Relaxed structures from a DFT study of interstitial Cl in Y2O3 (Ia-3)

They can include metastable forms and reference structures, such as a clean host or a free molecule. Learned potentials proposed many of the starting structures, and made any amorphous part.

A periodic cell (ClO96Y64, atomic moments summing to 0.9 μB), relaxed in r2SCAN:
161
Lattice="-10.6087 -10.6087 0 -10.6087 0 -10.6087 0 -10.6087 -10.6087" pbc="T T T"
O -12.104 -12.008 -20.181
O -14.855 -14.41 -19.854
O -17.253 -16.961 -19.748
Y -13.591 -15.904 -18.575
Y -12.899 -10.622 -18.559
Y -10.247 -8.324 -18.401
Y -15.893 -13.257 -18.237
O -17.235 -14.881 -17.427
O -14.521 -11.648 -17.407
O -16.924 -19.72 -17.289
O -14.855 -17.397 -17.299
O -11.645 -12.119 -17.282
O -9.099 -9.75 -17.299
O -19.729 -17.368 -17.017
O -14.398 -14.53 -16.963
O -12.015 -9.282 -16.953
Y -13.255 -18.202 -15.91
Y -15.894 -15.911 -15.921
Y -10.613 -15.907 -15.909
Y -18.52 -13.581 -15.928
Y -13.255 -12.926 -15.909
Y -10.603 -10.649 -15.859
Y -7.925 -8.313 -15.879
O -14.409 -19.826 -14.862
O -17.394 -17.289 -14.876
O -12.106 -14.538 -14.851
O -14.415 -9.25 -14.876
O -9.107 -12.006 -14.817
O -11.674 -6.782 -14.665
O -11.648 -17.403 -14.528
O -19.855 -14.868 -14.477
O -16.947 -14.423 -14.544
O -14.874 -12.1 -14.545
O -9.551 -9.123 -14.523
O -14.531 -16.95 -14.411
O -9.242 -14.876 -14.411
O -11.988 -11.676 -14.391
O -6.663 -9.566 -14.395
Y -15.896 -18.559 -13.59
Y -10.603 -13.277 -13.575
Y -18.235 -15.911 -13.292
Y -13.602 -10.617 -13.257
Y -2.991 -10.613 -13.273
Y -12.927 -5.303 -13.295
Y -12.913 -15.919 -13.25
Y -8.292 -10.612 -13.229
Y -10.611 -7.947 -12.959
Y -10.604 -18.565 -12.914
Y -15.921 -13.254 -12.933
Y -5.304 -13.244 -12.922
O -11.992 -20.169 -12.115
O -9.229 -16.96 -12.099
O -14.542 -14.853 -12.117
O -17.285 -11.638 -12.111
O -6.68 -11.647 -12.075
O -11.983 -9.558 -12.122
O -9.24 -6.342 -12.134
O -11.644 -14.439 -11.974
O -20.158 -12.123 -12.018
O -9.565 -12.104 -11.961
O -14.871 -9.112 -12.002
O -4.245 -9.097 -11.967
O -6.367 -6.785 -12.001
O -11.646 -3.804 -12.01
O -17.435 -14.523 -11.689
O -14.426 -11.972 -11.672
O -3.807 -11.978 -11.652
O -9.131 -9.217 -11.651
O -12.102 -6.676 -11.709
O -12.095 -17.302 -11.647
O -6.797 -14.528 -11.629
Y -7.907 -18.237 -10.66
Y -15.943 -15.904 -10.647
Y -10.612 -15.949 -10.585
Y -13.265 -13.574 -10.646
Y -18.567 -12.908 -10.628
Y -7.978 -12.928 -10.568
Y -15.903 -10.6 -10.621
Y -10.606 -10.615 -10.588
Y -5.293 -10.598 -10.597
Y -13.252 -8.288 -10.632
Y -2.645 -8.275 -10.578
Y -7.967 -7.605 -10.616
Y -10.611 -5.294 -10.636
Y -13.256 -3 -10.63
O -12.119 -11.982 -9.561
O -17.399 -9.228 -9.563
O -6.789 -9.21 -9.568
O -14.393 -6.672 -9.58
O -3.858 -6.625 -9.593
O -9.122 -3.904 -9.582
O -9.154 -14.566 -9.546
O -9.472 -17.487 -9.273
O -14.96 -14.313 -9.272
O -16.97 -12.089 -9.252
O -0.992 -9.203 -9.271
O -9.577 -6.782 -9.253
O -12.067 -14.871 -9.204
O -6.344 -12.089 -9.226
O -11.65 -9.09 -9.246
O -9.241 -11.659 -9.089
O -14.531 -9.547 -9.145
O -3.904 -9.53 -9.09
O -6.698 -6.32 -9.127
O -11.977 -4.263 -9.138
O -9.231 -0.999 -9.127
Y -15.891 -7.948 -8.305
Y -5.297 -7.912 -8.31
Y -10.608 -2.645 -8.308
Y -10.688 -13.305 -8.204
Y -8.257 -15.938 -7.968
Y -18.148 -10.643 -7.963
Y -12.905 -10.565 -7.963
Y -7.619 -10.597 -7.965
Y -8.323 -5.291 -7.967
Y -3.225 -5.03 -7.952
Y -10.608 -7.933 -7.62
Y -5.386 -2.597 -7.576
Cl -1.364 -6.621 -7.383
O -12.106 -14.611 -6.801
O -14.534 -11.619 -6.824
O -9.218 -9.529 -6.803
O -11.981 -6.32 -6.797
O -6.743 -4.262 -6.791
O -9.394 -14.409 -6.707
O -11.602 -11.93 -6.698
O -6.325 -9.091 -6.685
O -4.252 -6.728 -6.672
O -9.586 -3.798 -6.681
O -6.776 -11.972 -6.363
O -12.097 -9.171 -6.352
O -9.116 -6.667 -6.354
O -4.063 -3.823 -6.256
O -6.797 -1.375 -6.316
Y -10.607 -15.785 -5.394
Y -13.214 -12.928 -5.406
Y -15.883 -10.604 -5.285
Y -10.605 -10.556 -5.301
Y -5.31 -10.615 -5.323
Y -7.953 -8.284 -5.314
Y -2.702 -7.702 -5.283
Y -5.365 -5.3 -5.271
Y -7.981 -2.999 -5.286
O -9.102 -11.971 -4.279
O -6.828 -6.682 -4.231
O -1.502 -3.905 -4.229
O -9.54 -9.086 -3.92
O -6.383 -3.803 -3.9
O -4.242 -1.497 -3.938
O -11.979 -11.645 -3.83
O -6.672 -9.567 -3.823
O -3.935 -6.383 -3.821
Y -10.606 -13.246 -3.023
Y -5.318 -7.959 -2.995
Y -8.288 -10.604 -2.672
Y -7.625 -5.288 -2.631
O -3.925 -4.258 -1.521
O -6.321 -6.782 -1.395
O -9.107 -9.248 -1.052
Y -0.02 -0.05 -0.069
Y -5.286 -5.294 -0.009

A periodic cell (ClO96Y64, atomic moments summing to 0.9 μB), relaxed in r2SCAN:
161
Lattice="-10.6087 -10.6087 0 -10.6087 0 -10.6087 0 -10.6087 -10.6087" pbc="T T T"
O -12.037 -11.994 -20.147
O -14.679 -14.364 -19.805
O -17.326 -16.991 -19.697
Y -13.576 -15.902 -18.571
Y -12.64 -10.74 -18.393
Y -15.953 -13.341 -18.253
Y -10.581 -7.912 -18.21
O -14.422 -11.663 -17.364
O -9.228 -9.554 -17.397
O -16.957 -19.711 -17.277
O -14.858 -17.402 -17.276
O -17.313 -14.933 -17.233
O -11.533 -12.172 -17.207
O -19.713 -17.251 -16.969
O -14.426 -14.542 -16.94
O -12.037 -9.226 -16.887
Y -13.26 -18.222 -15.917
Y -15.898 -15.906 -15.881
Y -18.551 -13.592 -15.903
Y -13.273 -12.935 -15.876
Y -5.317 -10.6 -15.908
Y -7.95 -8.261 -15.918
Y -10.562 -10.595 -15.842
O -14.424 -19.837 -14.86
O -12.1 -14.549 -14.867
O -9.109 -11.991 -14.854
O -14.418 -9.209 -14.869
O -17.403 -17.285 -14.849
O -11.649 -17.408 -14.536
O -16.954 -14.4 -14.494
O -14.877 -12.081 -14.531
O -9.557 -9.086 -14.527
O -11.659 -6.771 -14.539
O -14.523 -16.972 -14.397
O -19.844 -14.85 -14.428
O -9.24 -14.867 -14.436
O -11.984 -11.65 -14.391
O -6.689 -9.564 -14.39
Y -15.921 -18.545 -13.613
Y -10.612 -13.271 -13.587
Y -18.228 -15.891 -13.272
Y -12.923 -15.9 -13.277
Y -13.608 -10.588 -13.253
Y -8.351 -10.61 -13.264
Y -2.995 -10.605 -13.269
Y -12.94 -5.275 -13.249
Y -5.316 -13.295 -12.969
Y -10.598 -18.564 -12.934
Y -15.919 -13.228 -12.914
Y -10.633 -7.933 -12.921
O -6.761 -11.718 -12.195
O -11.99 -20.161 -12.095
O -9.262 -16.956 -12.114
O -14.544 -14.853 -12.116
O -17.295 -11.628 -12.095
O -11.998 -9.535 -12.098
O -9.249 -6.325 -12.125
O -11.685 -14.423 -11.991
O -20.182 -12.083 -11.99
O -9.61 -12.094 -11.983
O -14.875 -9.097 -11.982
O -4.259 -9.08 -11.966
O -6.365 -6.787 -11.994
O -11.656 -3.786 -11.999
O -6.852 -14.519 -11.828
O -12.138 -17.296 -11.677
O -17.415 -14.512 -11.655
O -3.878 -11.937 -11.663
O -9.128 -9.217 -11.655
O -12.114 -6.656 -11.658
O -14.429 -11.965 -11.646
Y -5.53 -10.592 -10.874
Y -2.612 -8.244 -10.659
Y -7.955 -18.199 -10.609
Y -15.925 -15.882 -10.647
Y -10.654 -15.922 -10.608
Y -13.275 -13.588 -10.614
Y -7.977 -13.031 -10.572
Y -18.559 -12.89 -10.615
Y -15.916 -10.58 -10.601
Y -10.618 -10.606 -10.609
Y -13.288 -8.253 -10.601
Y -8.007 -7.573 -10.644
Y -10.623 -5.282 -10.628
Y -13.252 -2.945 -10.614
Y -5.417 -15.733 -10.493
O -9.318 -14.52 -9.629
O -12.127 -11.967 -9.564
O -17.417 -9.222 -9.561
O -6.837 -9.161 -9.588
O -14.457 -6.632 -9.558
O -9.106 -3.905 -9.585
O -3.885 -6.73 -9.542
O -6.304 -11.982 -9.308
O -9.577 -17.382 -9.234
O -14.895 -14.424 -9.241
O -6.708 -14.293 -9.157
O -16.955 -12.088 -9.23
O -11.668 -9.094 -9.233
O -1.081 -9.109 -9.203
O -9.592 -6.777 -9.241
O -6.762 -6.244 -9.166
O -12.053 -14.87 -9.12
O -9.229 -11.656 -9.11
O -14.545 -9.535 -9.113
O -11.932 -4.265 -9.119
O -9.22 -1.024 -9.114
Cl -4.072 -9.759 -8.883
Y -10.652 -13.247 -8.313
Y -15.916 -7.922 -8.296
Y -10.559 -2.688 -8.317
Y -5.524 -7.723 -8.216
Y -8.267 -15.785 -8.008
Y -12.934 -10.582 -7.958
Y -7.615 -10.595 -7.976
Y -8.349 -5.274 -7.955
Y -3.015 -5.3 -7.959
Y -18.217 -10.59 -7.949
Y -10.611 -7.953 -7.618
Y -5.315 -2.645 -7.614
O -14.551 -11.636 -6.804
O -9.231 -9.567 -6.803
O -11.973 -6.349 -6.793
O -1.392 -6.34 -6.801
O -6.688 -4.276 -6.809
O -9.569 -14.372 -6.694
O -11.676 -12.082 -6.682
O -6.38 -9.082 -6.687
O -4.292 -6.77 -6.669
O -9.561 -3.822 -6.683
O -6.768 -11.98 -6.387
O -9.105 -6.688 -6.35
O -3.811 -3.917 -6.357
O -12.1 -9.223 -6.345
O -6.808 -1.377 -6.346
Y -10.603 -15.887 -5.319
Y -13.268 -12.903 -5.313
Y -10.609 -10.61 -5.318
Y -5.267 -10.597 -5.337
Y -7.965 -8.306 -5.288
Y -2.651 -7.597 -5.296
Y -10.608 -5.312 -5.299
Y -5.305 -5.28 -5.289
Y -7.966 -2.994 -5.309
O -9.113 -11.968 -4.259
O -6.788 -6.689 -4.278
O -1.502 -3.91 -4.266
O -6.35 -3.806 -3.983
O -9.572 -9.114 -3.927
O -4.26 -1.485 -3.937
O -11.99 -11.635 -3.81
O -6.669 -9.566 -3.818
O -3.926 -6.332 -3.808
Y -10.612 -13.246 -3.005
Y -5.311 -7.93 -2.976
Y -8.294 -10.596 -2.657
Y -7.634 -5.325 -2.679
O -3.945 -4.219 -1.473
O -6.36 -6.758 -1.359
O -9.114 -9.219 -1.047
Y -10.592 -10.59 0

A periodic cell (ClO48Y32, charge -1), relaxed in r2SCAN:
81
Lattice="0 0 -10.6087 0 10.6087 0 10.6087 0 0" pbc="T T T"
Y 2.693 2.951 -10.573
Y 5.309 5.269 -10.573
Y 2.688 8.206 -10.596
Y 0.073 10.561 -10.558
Y 8.017 7.596 -10.541
Y 8.112 2.387 -10.44
Y 10.482 5.136 -10.413
O 3.912 1.304 -9.58
O 6.607 3.826 -9.624
O 1.516 6.624 -9.493
O 9.198 9.209 -9.517
O 4.428 8.976 -9.264
O 9.66 1.293 -9.161
O 1.213 3.755 -9.169
O 9.135 3.898 -9.167
O 6.412 6.708 -9.198
O 3.943 4.229 -9.07
O 1.545 9.493 -9.107
O 6.743 0.991 -9.041
O 9.262 6.513 -9
Y 5.324 2.619 -8.281
Y 0.084 7.948 -8.225
Y 7.726 5.151 -8.05
Y 3.315 10.407 -8.065
Y 2.351 5.254 -7.91
Y 8.368 10.564 -7.9
Y 10.346 2.91 -7.747
Y 5.419 7.826 -7.556
Cl 1.276 0.864 -7.022
O 6.367 3.742 -6.657
O 3.976 6.29 -6.744
O 6.728 9.498 -6.744
O 4.247 1.413 -6.649
O 1.108 6.766 -6.607
O 9.598 9.093 -6.558
O 9.177 4.382 -6.543
O 9.106 1.383 -6.278
O 1.482 3.866 -6.305
O 6.837 6.623 -6.273
O 3.913 9.141 -6.32
Y 5.358 5.261 -5.279
Y 2.693 7.584 -5.255
Y 5.367 10.565 -5.257
Y 2.733 2.333 -5.22
Y 7.981 2.994 -5.23
Y 0.051 5.269 -5.213
Y 7.972 8.21 -5.247
Y 10.443 10.55 -5.052
O 6.837 1.333 -4.197
O 3.841 3.889 -4.216
O 9.17 6.653 -4.178
O 1.477 9.205 -4.221
O 1.098 1.457 -3.93
O 9.624 3.764 -3.883
O 4.302 6.751 -3.89
O 6.379 9.079 -3.881
O 3.975 1.018 -3.771
O 6.698 4.225 -3.758
O 1.433 6.333 -3.732
O 9.22 9.469 -3.664
Y 5.36 2.615 -2.921
Y 0.038 7.866 -2.888
Y 3.011 5.258 -2.589
Y 8.325 5.272 -2.607
Y 2.363 10.56 -2.614
Y 7.645 10.602 -2.556
Y 0.044 2.628 -2.274
Y 5.35 7.907 -2.276
O 6.71 6.324 -1.45
O 3.985 9.524 -1.473
O 9.309 0.994 -1.443
O 4.277 3.776 -1.354
O 1.399 4.205 -1.423
O 6.4 1.468 -1.336
O 9.582 6.727 -1.287
O 1.115 9.051 -1.342
O 9.129 3.856 -1.179
O 1.564 1.321 -1.031
O 3.83 6.637 -1.044
O 6.86 9.195 -1.011
Y 5.426 10.591 -0.008

A periodic cell (ClO48Y32, charge +1), relaxed in r2SCAN:
81
Lattice="0 0 -10.6087 0 10.6087 0 10.6087 0 0" pbc="T T T"
O 1.425 6.699 -9.661
O 3.79 1.453 -9.598
O 6.74 3.924 -9.564
O 9.185 9.256 -9.563
O 1.043 3.861 -9.259
O 4.42 9.273 -9.284
O 9.53 1.543 -9.225
O 3.875 4.405 -9.185
O 6.439 6.836 -9.226
O 1.418 9.629 -9.191
O 9.246 6.384 -9.14
O 3.776 7.949 -8.981
Cl 6.541 0.855 -8.922
Y 0.07 7.962 -8.357
Y 5.117 2.927 -8.233
Y 3.007 0.044 -7.96
Y 7.653 5.328 -7.984
Y 2.314 5.417 -7.987
Y 8.607 10.52 -7.81
Y 0.047 2.712 -7.627
Y 5.427 7.944 -7.539
O 1.41 1.07 -6.82
O 9.264 4.289 -6.822
O 6.846 9.594 -6.751
O 4.259 1.563 -6.696
O 6.365 3.858 -6.685
O 3.982 6.305 -6.749
O 1.09 6.842 -6.719
O 9.72 9.082 -6.63
O 1.547 3.973 -6.389
O 3.902 9.284 -6.363
O 9.216 1.412 -6.303
O 6.875 6.692 -6.329
Y 0.081 0.037 -5.271
Y 5.371 0.057 -5.33
Y 2.683 2.362 -5.315
Y 8.002 3.036 -5.318
Y 0.042 5.346 -5.336
Y 5.355 5.345 -5.284
Y 2.708 7.649 -5.343
Y 8.015 8.324 -5.269
O 6.845 1.427 -4.265
O 3.855 3.955 -4.285
O 9.164 6.705 -4.274
O 1.543 9.262 -4.288
O 9.601 3.866 -3.954
O 4.297 6.834 -3.959
O 1.077 1.555 -3.95
O 1.418 6.388 -3.855
O 6.385 9.161 -3.94
O 3.975 1.081 -3.803
O 6.736 4.296 -3.815
O 9.269 9.61 -3.807
Y 5.339 2.73 -3.029
Y 0.025 7.979 -3.034
Y 7.654 0.044 -2.675
Y 2.288 0.057 -2.718
Y 3.014 5.328 -2.703
Y 8.324 5.366 -2.679
Y 0.024 2.711 -2.354
Y 5.329 7.968 -2.365
O 3.854 9.534 -1.61
O 9.243 1.129 -1.514
O 1.375 4.312 -1.538
O 6.704 6.412 -1.512
O 6.369 1.569 -1.387
O 4.288 3.863 -1.395
O 9.574 6.853 -1.4
O 0.973 9.209 -1.445
O 1.518 1.433 -1.082
O 9.111 3.972 -1.082
O 3.805 6.713 -1.142
O 6.735 9.326 -1.062
Y 5.102 0.109 -0.346
Y 2.538 8.26 -0.152
Y 8.013 2.421 -0.069
Y 0.019 0.071 -0.03
Y 2.637 3.076 -0.05
Y 10.589 5.339 -0.028
Y 5.297 5.427 -0.02
Y 7.966 7.692 -0.015

A periodic cell (ClO96Y64, charge -1), relaxed in r2SCAN:
161
Lattice="-10.6087 -10.6087 0 -10.6087 0 -10.6087 0 -10.6087 -10.6087" pbc="T T T"
O -12.11 -11.918 -20.208
O -14.863 -14.463 -19.865
O -17.365 -16.944 -19.738
Y -13.543 -16.012 -18.698
Y -12.909 -10.603 -18.575
Y -15.833 -13.346 -18.21
Y -10.609 -7.954 -18.228
O -17.295 -14.88 -17.402
O -14.528 -11.645 -17.413
O -9.238 -9.565 -17.419
O -16.981 -19.735 -17.289
O -14.892 -17.419 -17.302
O -11.654 -12.081 -17.285
O -19.726 -17.293 -16.965
O -12.104 -9.221 -16.97
O -14.417 -14.533 -16.934
Y -13.284 -18.168 -15.872
Y -15.907 -15.906 -15.923
Y -10.598 -15.891 -15.858
Y -18.566 -13.593 -15.91
Y -13.252 -12.919 -15.908
Y -15.887 -10.614 -15.894
Y -10.613 -10.6 -15.916
Y -7.96 -8.298 -15.919
O -14.436 -19.832 -14.857
O -17.421 -17.285 -14.864
O -9.116 -11.975 -14.88
O -14.404 -9.229 -14.865
O -12.1 -14.505 -14.818
O -9.555 -9.118 -14.551
O -11.633 -6.811 -14.604
O -11.654 -17.388 -14.469
O -16.966 -14.405 -14.526
O -14.862 -12.093 -14.521
O -14.552 -16.93 -14.391
O -19.836 -14.874 -14.421
O -9.215 -14.831 -14.386
O -11.979 -11.629 -14.414
O -6.68 -9.558 -14.424
Y -15.929 -18.545 -13.609
Y -10.609 -13.237 -13.594
Y -8.295 -10.601 -13.27
Y -3.032 -10.592 -13.255
Y -12.936 -5.304 -13.291
Y -18.24 -15.914 -13.238
Y -12.915 -15.891 -13.235
Y -13.581 -10.582 -13.217
Y -10.606 -18.538 -12.902
Y -15.907 -13.252 -12.907
Y -5.303 -13.27 -12.941
Y -10.607 -7.954 -12.939
O -11.986 -20.16 -12.136
O -9.238 -16.937 -12.102
O -14.528 -14.853 -12.086
O -17.288 -11.646 -12.106
O -6.666 -11.647 -12.129
O -11.948 -9.58 -12.07
O -9.245 -6.364 -12.077
O -11.646 -14.402 -11.965
O -20.169 -12.105 -11.992
O -9.538 -12.112 -11.996
O -14.865 -9.114 -11.981
O -4.249 -9.088 -11.996
O -6.334 -6.779 -11.987
O -11.679 -3.849 -11.966
O -12.141 -6.72 -11.863
O -6.827 -14.53 -11.709
O -3.805 -11.978 -11.689
O -9.088 -9.238 -11.659
O -12.096 -17.276 -11.626
O -17.399 -14.532 -11.644
O -14.404 -11.983 -11.631
Y -7.947 -12.942 -10.657
Y -5.251 -10.603 -10.68
Y -7.969 -18.214 -10.614
Y -15.902 -15.905 -10.608
Y -10.607 -15.897 -10.594
Y -5.351 -15.905 -10.627
Y -13.246 -13.596 -10.586
Y -18.577 -12.934 -10.599
Y -15.884 -10.584 -10.6
Y -10.575 -10.614 -10.593
Y -2.635 -8.288 -10.61
Y -7.942 -7.614 -10.614
Y -13.259 -2.975 -10.613
Y -13.167 -8.19 -10.495
Y -10.774 -5.435 -10.477
O -14.673 -6.736 -9.667
O -9.109 -14.533 -9.567
O -6.72 -9.254 -9.617
O -17.423 -9.233 -9.578
O -3.789 -6.679 -9.571
O -12.055 -12.028 -9.535
O -9.134 -3.935 -9.541
O -6.216 -12.182 -9.313
O -9.589 -17.404 -9.237
O -14.858 -14.417 -9.223
O -16.957 -12.108 -9.232
O -11.603 -9.285 -9.19
O -1.032 -9.095 -9.247
O -9.411 -6.806 -9.207
O -12.125 -6.674 -9.215
O -11.966 -14.861 -9.086
O -9.103 -11.702 -9.134
O -14.529 -9.568 -9.074
O -3.914 -9.567 -9.129
O -6.63 -6.34 -9.104
O -12.018 -4.045 -9.077
O -9.224 -1.017 -9.141
Y -10.573 -13.241 -8.279
Y -15.95 -7.946 -8.316
Y -5.285 -7.948 -8.317
Y -10.594 -2.624 -8.289
Y -7.324 -10.76 -8.098
Y -8.311 -15.913 -7.956
Y -18.224 -10.606 -7.966
Y -8.285 -5.304 -7.956
Y -2.985 -5.303 -7.964
Y -12.898 -10.612 -7.939
Y -10.91 -7.655 -7.79
Y -5.307 -2.648 -7.618
Cl -9.364 -9.697 -7.064
O -14.538 -11.677 -6.787
O -1.377 -6.343 -6.818
O -6.669 -4.255 -6.796
O -9.553 -14.41 -6.675
O -6.366 -9.133 -6.701
O -4.261 -6.804 -6.695
O -9.551 -3.802 -6.66
O -11.656 -12.094 -6.611
O -12.079 -6.184 -6.571
O -6.733 -12.027 -6.359
O -6.799 -1.375 -6.354
O -12.153 -9.184 -6.308
O -9.162 -6.69 -6.339
O -3.807 -3.943 -6.349
Y -10.608 -15.917 -5.316
Y -13.294 -12.954 -5.299
Y -15.914 -10.597 -5.32
Y -7.912 -8.228 -5.265
Y -2.646 -7.612 -5.317
Y -5.296 -5.304 -5.318
Y -7.952 -2.985 -5.304
Y -10.815 -10.621 -5.095
O -9.17 -11.972 -4.262
O -6.791 -6.673 -4.272
O -1.48 -3.932 -4.278
O -9.563 -9.094 -3.957
O -6.335 -3.82 -3.946
O -4.279 -1.488 -3.94
O -6.677 -9.547 -3.814
O -3.936 -6.355 -3.835
O -12.046 -11.722 -3.715
Y -5.271 -7.959 -2.963
Y -10.608 -13.327 -2.946
Y -8.292 -10.613 -2.654
Y -7.618 -5.298 -2.659
O -3.947 -4.252 -1.516
O -6.388 -6.801 -1.405
O -9.11 -9.227 -1.071
Y -10.607 -10.601 -0.014

A periodic cell (ClO96Y64, charge +1), relaxed in r2SCAN:
161
Lattice="-10.6087 -10.6087 0 -10.6087 0 -10.6087 0 -10.6087 -10.6087" pbc="T T T"
O -12.053 -12.005 -20.148
O -14.804 -14.403 -19.804
O -17.305 -16.937 -19.723
Y -13.584 -15.926 -18.568
Y -12.634 -10.738 -18.397
Y -10.589 -7.93 -18.211
Y -15.821 -13.311 -18.123
O -9.227 -9.561 -17.402
O -16.955 -19.72 -17.279
O -14.858 -17.414 -17.285
O -17.271 -14.929 -17.323
O -14.397 -11.665 -17.337
O -11.525 -12.171 -17.209
O -19.713 -17.263 -16.972
O -14.379 -14.563 -16.911
O -12.039 -9.228 -16.891
Y -13.254 -18.234 -15.918
Y -15.9 -15.925 -15.891
Y -18.538 -13.596 -15.924
Y -15.873 -10.582 -15.921
Y -10.561 -10.594 -15.85
Y -7.947 -8.272 -15.925
Y -13.238 -12.933 -15.848
O -14.42 -19.848 -14.861
O -17.402 -17.289 -14.863
O -12.089 -14.561 -14.859
O -9.11 -11.996 -14.868
O -14.405 -9.207 -14.863
O -11.647 -17.418 -14.535
O -16.946 -14.411 -14.521
O -14.868 -12.086 -14.527
O -9.559 -9.079 -14.539
O -11.653 -6.766 -14.544
O -14.52 -16.974 -14.407
O -19.834 -14.858 -14.439
O -9.23 -14.875 -14.425
O -11.982 -11.649 -14.396
O -6.685 -9.567 -14.391
Y -15.918 -18.54 -13.628
Y -10.625 -13.281 -13.615
Y -18.227 -15.894 -13.275
Y -12.916 -15.913 -13.273
Y -8.366 -10.588 -13.297
Y -2.985 -10.618 -13.281
Y -12.928 -5.276 -13.26
Y -13.607 -10.592 -13.248
Y -5.313 -13.306 -12.957
Y -10.592 -18.576 -12.934
Y -15.913 -13.242 -12.918
Y -10.632 -7.921 -12.926
O -6.789 -11.73 -12.204
O -11.993 -20.169 -12.095
O -9.249 -16.967 -12.112
O -14.533 -14.866 -12.116
O -17.291 -11.644 -12.097
O -12 -9.524 -12.111
O -9.249 -6.319 -12.12
O -11.657 -14.435 -11.987
O -20.175 -12.093 -11.992
O -9.667 -12.06 -12.031
O -14.878 -9.109 -11.982
O -4.266 -9.085 -11.98
O -6.361 -6.801 -11.997
O -11.673 -3.774 -11.99
O -12.125 -17.305 -11.667
O -17.407 -14.527 -11.659
O -6.834 -14.548 -11.722
O -3.904 -11.939 -11.661
O -9.126 -9.211 -11.67
O -12.117 -6.656 -11.661
O -14.422 -11.978 -11.645
Y -5.538 -10.548 -10.944
Y -8.11 -13.007 -10.731
Y -2.604 -8.253 -10.658
Y -7.953 -18.21 -10.609
Y -15.916 -15.897 -10.65
Y -10.638 -15.938 -10.604
Y -5.344 -15.847 -10.567
Y -13.262 -13.598 -10.614
Y -18.557 -12.905 -10.617
Y -21.199 -10.608 -10.615
Y -15.915 -10.596 -10.602
Y -10.637 -10.579 -10.615
Y -13.282 -8.271 -10.609
Y -8.01 -7.577 -10.641
Y -10.632 -5.283 -10.626
Y -13.28 -2.957 -10.596
O -9.222 -14.562 -9.624
O -12.112 -11.977 -9.569
O -17.414 -9.22 -9.558
O -6.842 -9.203 -9.591
O -14.444 -6.656 -9.57
O -9.115 -3.916 -9.582
O -3.877 -6.749 -9.542
O -6.226 -12.002 -9.276
O -9.568 -17.408 -9.23
O -14.879 -14.44 -9.244
O -16.956 -12.101 -9.231
O -9.227 -11.633 -9.171
O -11.672 -9.095 -9.234
O -1.088 -9.121 -9.206
O -9.595 -6.781 -9.239
O -6.752 -6.26 -9.163
O -12.016 -14.874 -9.117
O -14.544 -9.546 -9.112
O -11.976 -4.261 -9.122
O -9.225 -1.035 -9.116
O -6.88 -13.307 -8.943
Cl -4.094 -9.82 -8.91
Y -10.619 -13.248 -8.322
Y -15.919 -7.937 -8.3
Y -10.564 -2.697 -8.319
Y -5.513 -7.743 -8.219
Y -8.282 -15.857 -7.972
Y -18.216 -10.605 -7.953
Y -12.928 -10.599 -7.961
Y -8.344 -5.283 -7.954
Y -3.006 -5.305 -7.961
Y -7.639 -10.608 -7.947
Y -10.613 -7.96 -7.618
Y -5.309 -2.658 -7.62
O -14.544 -11.65 -6.803
O -9.231 -9.579 -6.804
O -11.974 -6.355 -6.795
O -1.386 -6.347 -6.805
O -6.684 -4.282 -6.805
O -9.552 -14.391 -6.705
O -11.655 -12.1 -6.692
O -6.385 -9.087 -6.689
O -4.29 -6.778 -6.671
O -9.561 -3.833 -6.681
O -9.106 -6.697 -6.353
O -3.807 -3.927 -6.357
O -6.736 -11.963 -6.35
O -12.098 -9.236 -6.347
O -6.801 -1.387 -6.347
Y -10.606 -15.886 -5.32
Y -13.26 -12.915 -5.32
Y -10.608 -10.619 -5.313
Y -7.966 -8.308 -5.283
Y -2.646 -7.595 -5.295
Y -10.601 -5.326 -5.298
Y -5.302 -5.286 -5.288
Y -7.96 -3.004 -5.31
Y -5.311 -0.006 -5.304
O -9.104 -11.982 -4.269
O -6.792 -6.691 -4.269
O -1.491 -3.913 -4.269
O -9.567 -9.125 -3.925
O -6.356 -3.821 -3.949
O -4.258 -1.502 -3.931
O -11.985 -11.648 -3.813
O -6.665 -9.566 -3.815
O -3.923 -6.332 -3.808
Y -10.602 -13.256 -3.006
Y -5.301 -7.943 -2.984
Y -8.288 -10.61 -2.658
Y -7.626 -5.333 -2.668
O -3.939 -4.235 -1.477
O -6.343 -6.78 -1.367
O -9.113 -9.23 -1.044
